Ga2InNSb2 (P3m1)

This crystal was modelled from Ga2AlAsSb2 (P3m1; itself made from GaSb by substitution) by replacing Al by In, then replacing As by N.

Structure relaxed by PBEsol in a DFT program. Relaxed separately: the machine-learned potential PET-OMat-S.

Computing times, on virtual CPUs of a shared Intel Xeon (Granite Rapids) server
Method | k-points | One run
PBEsol | 10×10×4 | 1.8 min on 1 CPU
r2SCAN+SOC | 10×10×4 | 9.8 min on 1 CPU
PET-OMat-S | n/a | under 1 s on 1 CPU
One run is the wall time to compute the 6-atom cell from scratch, at fixed geometry with those k-points, plus any analysis of its bands, orbitals and charges, which differs between methods.

A machine-learned potential finds that this structure, once disturbed, distorts and gains at least 204 meV per atom. The density of states is a broadened average over interpolated bands, and can be 20% or more from the value at the Fermi level itself.

The crystal is trigonal (P3m1). Its primitive cell in POSCAR format:
Ga2InNSb2
1.0
2.0067 3.4756 0
2.0067 -3.4756 0
0 0 -10.4051
In Ga N Sb
1 2 1 2
Direct
0.3333 0.6667 0.6084
0 0 0.006
0.6667 0.3333 0.3677
0.3333 0.6667 0.4054
0.6667 0.3333 0.1084
0 0 0.7541

At 0 K, PET-OMat-S finds it unstable against strain. In PBEsol it is unstable against its elements.

Formation energy (eV/atom): PBEsol gives 0.295, PET-OMat-S gives 0.271
Volume per atom (Å³): PBEsol gives 24.19, PET-OMat-S gives 25.46
Density of states at E_F (states/eV per atom): PBEsol gives 0.28

It has no band gap in PBEsol.